Relaxed structures: ZnO

In ZnO, every Zn atom was replaced by Mg, Ni, Cu or Cd. Each began in the structure of ZnO, and the atoms and the lattice relaxed within its symmetry.

CuO (F-43m), relaxed in LDA (VASP):
{"group": "F-43m", "cell": {"a": 4.402}, "sites": [["Cu", "4a", 0, 0, 0], ["O", "4d", 0.25, 0.25, 0.75]]}
